Relaxed structures: MgSeO4

In MgSeO4, one O atom in 16 was replaced by N, S or As. All runs used one cell of 24 atoms, in which the atoms and the lattice relaxed.

MgSeO4 (I-4), relaxed in OFR2 (VASP):
{"group": "I-4", "cell": {"a": 5.311, "c": 7.448}, "sites": [["Mg", "2a", 0, 0, 0], ["O", "8g", 0.1471, 0.7149, 0.1259], ["Se", "2c", 0, 0.5, 0.25]]}

N substituting for O in MgSeO4 (I-4), 1 in 16, spin-polarized, relaxed in HSE06 (our DFT code):
24
Lattice="-5.4568 -5.4308 0.0125 -5.4443 5.4183 -0.0253 5.4419 0.0335 -7.8897" pbc="T T T"
Mg 0.036 0.044 -7.885
N -3.75 -0.702 -7.059
O 1.598 -0.565 -6.902
O 3.996 0.619 -6.766
O -1.426 0.631 -6.745
Se -2.678 0.008 -5.903
Se 2.746 0.024 -5.912
O -3.348 1.209 -5.019
O 2.107 1.224 -5.018
O -2.151 4.243 -4.987
O -2.137 -1.145 -4.882
Mg -2.753 -2.711 -3.919
Mg -2.775 2.724 -3.949
O -4.319 -2.109 -2.94
O -6.693 2.069 -2.894
O -1.266 2.141 -2.873
O -4.323 3.321 -2.937
Se -5.492 -2.697 -1.979
Se -5.499 2.711 -1.993
O -4.872 -3.899 -1.074
O -4.866 1.543 -1.056
O -6.123 3.913 -1.09
O -6.05 -1.496 -1.036
Mg -0.008 0.008 -0.042

N substituting for O in MgSeO4 (I-4), 1 in 16, spin-polarized, relaxed in PBEsol (VASP):
24
Lattice="-5.4114 -5.3904 0.0258 -5.397 5.3761 -0.0209 5.4083 0.0412 -7.7844" pbc="T T T"
Mg 0.047 0.039 -7.771
N -3.659 -0.756 -7.018
O 1.603 -0.654 -6.822
O -1.438 -4.682 -6.667
O -1.401 0.728 -6.657
Se -2.661 0.022 -5.826
Se 2.735 0.032 -5.828
O -3.411 1.218 -4.943
O 2.002 1.226 -4.946
O -2.031 4.233 -4.871
O -2.05 -1.114 -4.777
Mg -2.731 -2.682 -3.851
Mg -2.751 2.713 -3.886
O -4.289 -1.999 -2.903
O -6.624 1.969 -2.87
O -1.248 2.023 -2.858
O -4.286 3.394 -2.895
Se -5.446 2.683 -1.951
Se -5.446 -2.684 -1.938
O -4.735 -3.874 -1.032
O -6.098 -1.503 -0.981
O -4.725 1.517 -1.025
O -6.155 3.855 -1.021
Mg 0.002 0.001 -0.038

N substituting for O in MgSeO4 (I-4), 1 in 16, spin-polarized, relaxed in r2SCAN (our DFT code):
24
Lattice="-5.3866 -5.3547 0.0089 -5.3806 5.3488 -0.0375 5.3635 0.0366 -7.7757" pbc="T T T"
Mg 0.019 0.051 -7.779
N -3.71 -0.752 -6.985
O 1.562 -0.627 -6.811
O -1.448 0.708 -6.681
O 3.911 0.7 -6.694
Se -2.666 0.009 -5.827
Se 2.698 0.024 -5.829
O -3.396 1.178 -4.927
O 1.997 1.19 -4.918
O -2.053 4.189 -4.93
O -2.04 -1.12 -4.811
Mg -2.713 -2.672 -3.862
Mg -2.743 2.692 -3.9
O -4.269 -1.991 -2.916
O -6.591 1.977 -2.886
O -1.236 2.038 -2.863
O -4.273 3.368 -2.908
Se -5.422 -2.654 -1.963
Se -5.429 2.682 -1.974
O -4.733 -3.834 -1.059
O -6.127 3.852 -1.065
O -6.056 -1.481 -1.015
O -4.73 1.534 -1.041
Mg -0.008 0.013 -0.04

S substituting for O in MgSeO4 (I-4), 1 in 16, relaxed in HSE06 (our DFT code):
24
Lattice="-5.4816 -5.3794 -0.0006 -5.546 5.4436 -0.0712 5.4627 0.0188 -7.8721" pbc="T T T"
Mg 0.002 0.147 -7.879
S -3.883 -1.217 -7.023
O 1.586 -0.491 -6.953
O 3.977 0.669 -6.757
O -1.393 0.642 -6.63
Se 2.734 0.026 -5.923
Se -2.624 -0.05 -5.805
O -2.267 4.209 -5.128
O -3.412 1.163 -5.042
O 2.115 1.171 -4.951
O -1.983 -1.075 -4.698
Mg -2.844 2.725 -4.017
Mg -2.767 -2.682 -3.906
O -4.44 3.306 -3.066
O -4.365 -2.043 -2.999
O -6.822 2.064 -2.927
O -1.328 2.231 -2.897
Se -5.627 2.781 -2.088
Se -5.563 -2.564 -2.032
O -0.713 -1.389 -1.22
O -4.974 -3.752 -1.084
O -6.092 -1.325 -1.126
O -4.997 1.713 -1.033
Mg -0.104 0.084 -0.107

S substituting for O in MgSeO4 (I-4), 1 in 16, relaxed in PBEsol (VASP):
24
Lattice="-5.4442 -5.3376 0.0315 -5.4739 5.3669 -0.0364 5.4556 0.0346 -7.7698" pbc="T T T"
Mg 0.057 0.172 -7.743
S -3.751 -1.317 -6.962
O 1.656 -0.577 -6.916
O -1.43 -4.579 -6.601
O -1.327 0.706 -6.492
Se 2.766 0.012 -5.838
Se -2.568 -0.08 -5.71
O -3.455 1.113 -4.959
O -2.091 4.122 -4.997
O 2.028 1.127 -4.864
O -1.886 -1.088 -4.57
Mg -2.801 2.649 -3.939
Mg -2.754 -2.678 -3.825
O -4.353 -1.96 -2.971
O -4.388 3.34 -3.037
O -6.741 1.932 -2.828
O -1.316 2.073 -2.807
Se -5.515 -2.549 -1.953
Se -5.562 2.771 -2.024
O -0.804 -1.311 -1.223
O -6.129 -1.294 -1.069
O -4.812 -3.688 -0.971
O -4.848 1.76 -0.916
Mg -0.07 0.095 -0.081

S substituting for O in MgSeO4 (I-4), 1 in 16, relaxed in r2SCAN (our DFT code):
24
Lattice="-5.4276 -5.3245 -0.0005 -5.4742 5.3707 -0.073 5.3985 0.0292 -7.7532" pbc="T T T"
Mg 0.007 0.153 -7.763
S -3.816 -1.271 -6.938
O 1.583 -0.55 -6.873
O -1.499 -4.578 -6.66
O -1.387 0.708 -6.535
Se 2.709 0.025 -5.834
Se -2.597 -0.049 -5.717
O -3.447 1.136 -4.955
O -2.149 4.151 -5.047
O 2.017 1.135 -4.853
O -1.91 -1.054 -4.607
Mg -2.81 2.688 -3.955
Mg -2.754 -2.653 -3.855
O -4.341 -1.95 -2.976
O -4.4 3.35 -3.047
O -6.734 1.973 -2.91
O -1.31 2.12 -2.849
Se -5.566 2.752 -2.07
Se -5.506 -2.549 -1.997
O -0.789 -1.377 -1.185
O -4.835 -3.719 -1.063
O -6.097 -1.336 -1.076
O -4.87 1.698 -1.026
Mg -0.085 0.078 -0.095

S substituting for O in MgSeO4 (I-4), 1 in 16, relaxed in OFR2 (VASP):
24
Lattice="-5.4351 -5.3252 0.0003 -5.435 5.3236 -0.0391 5.4059 0.0306 -7.4622" pbc="T T T"
Mg 0.047 0.131 -7.457
S -3.735 -1.355 -6.712
O 1.635 -0.66 -6.659
O -1.496 -4.503 -6.422
O -1.356 0.77 -6.282
Se 2.733 0.012 -5.607
Se -2.571 -0.063 -5.492
O -3.507 1.107 -4.751
O -2 4.12 -4.76
O 1.936 1.11 -4.646
O -1.851 -1.057 -4.354
Mg -2.792 2.64 -3.778
Mg -2.775 -2.663 -3.716
O -4.404 3.397 -2.984
O -4.381 -1.898 -2.918
O -6.707 1.853 -2.793
O -1.304 1.982 -2.706
Se -5.545 2.723 -1.983
Se -5.501 -2.58 -1.899
O -0.875 -1.376 -1.112
O -4.717 -3.724 -0.972
O -6.163 -1.374 -0.969
O -4.747 1.69 -0.942
Mg -0.059 0.067 -0.078

As substituting for O in MgSeO4 (I-4), 1 in 16, spin-polarized, relaxed in HSE06 (our DFT code):
24
Lattice="-5.5358 -5.3761 -0.0698 -5.532 5.3732 -0.1644 5.367 0.0678 -7.901" pbc="T T T"
Mg -0.052 0.255 -7.953
As -3.912 -1.519 -7.411
O 1.587 -0.338 -7.102
O -1.527 -4.701 -6.768
O -1.391 0.602 -6.616
Se 2.702 0.023 -5.975
Se -2.666 -0.137 -5.878
O -2.376 4.036 -5.378
O -3.454 1.049 -5.052
O 2.097 1.091 -4.908
O -2.038 -1.168 -4.75
Mg -2.917 2.658 -4.121
Mg -2.834 -2.744 -3.95
O -4.501 -2.062 -3.194
O -4.539 3.247 -3.201
O -6.906 1.963 -2.987
O -1.459 2.36 -2.855
Se -5.747 2.8 -2.214
Se -5.669 -2.488 -2.148
O -0.885 -1.24 -1.394
O -5.091 -3.678 -1.195
O -6.077 -1.198 -1.246
O -5.111 1.87 -1.022
Mg -0.111 0.102 -0.188

As substituting for O in MgSeO4 (I-4), 1 in 16, spin-polarized, relaxed in PBEsol (VASP):
24
Lattice="-5.4732 -5.3394 -0.0612 -5.4148 5.2808 -0.1739 5.2758 0.1089 -7.7304" pbc="T T T"
Mg -0.051 0.332 -7.77
As -3.899 -1.684 -7.346
O 1.609 -0.369 -7.046
O -1.48 -4.54 -6.562
O -1.381 0.7 -6.432
Se 2.689 0.007 -5.851
Se -2.648 -0.2 -5.781
O -2.19 3.89 -5.328
O -3.529 0.931 -4.904
O -1.933 -1.231 -4.655
O 1.977 0.989 -4.724
Mg -2.845 2.543 -4.082
Mg -2.829 -2.758 -3.87
O -4.493 -1.962 -3.201
O -4.447 3.298 -3.216
O -6.787 1.848 -2.885
O -1.471 2.212 -2.724
Se -5.652 2.83 -2.196
Se -5.607 -2.455 -2.084
O -0.979 -1.111 -1.397
O -6.099 -1.146 -1.196
O -4.883 -3.59 -1.109
O -4.927 1.961 -0.935
Mg -0.048 0.138 -0.172

As substituting for O in MgSeO4 (I-4), 1 in 16, spin-polarized, relaxed in r2SCAN (our DFT code):
24
Lattice="-5.4716 -5.332 -0.0869 -5.4474 5.3081 -0.2112 5.2464 0.1004 -7.7581" pbc="T T T"
Mg -0.079 0.286 -7.843
As -3.878 -1.543 -7.339
O 1.555 -0.361 -7.025
O -1.537 -4.554 -6.658
O -1.412 0.695 -6.512
Se 2.648 0.039 -5.877
Se -2.666 -0.128 -5.803
O -2.278 3.987 -5.349
O -3.523 1.019 -4.971
O 1.974 1.06 -4.79
O -1.99 -1.143 -4.675
Mg -2.899 2.634 -4.102
Mg -2.842 -2.711 -3.91
O -4.504 -1.948 -3.21
O -4.515 3.319 -3.236
O -6.833 1.898 -3.01
O -1.481 2.273 -2.808
Se -5.69 2.778 -2.24
Se -5.628 -2.472 -2.144
O -0.96 -1.243 -1.312
O -4.947 -3.662 -1.242
O -6.086 -1.223 -1.19
O -4.974 1.83 -1.094
Mg -0.066 0.102 -0.186
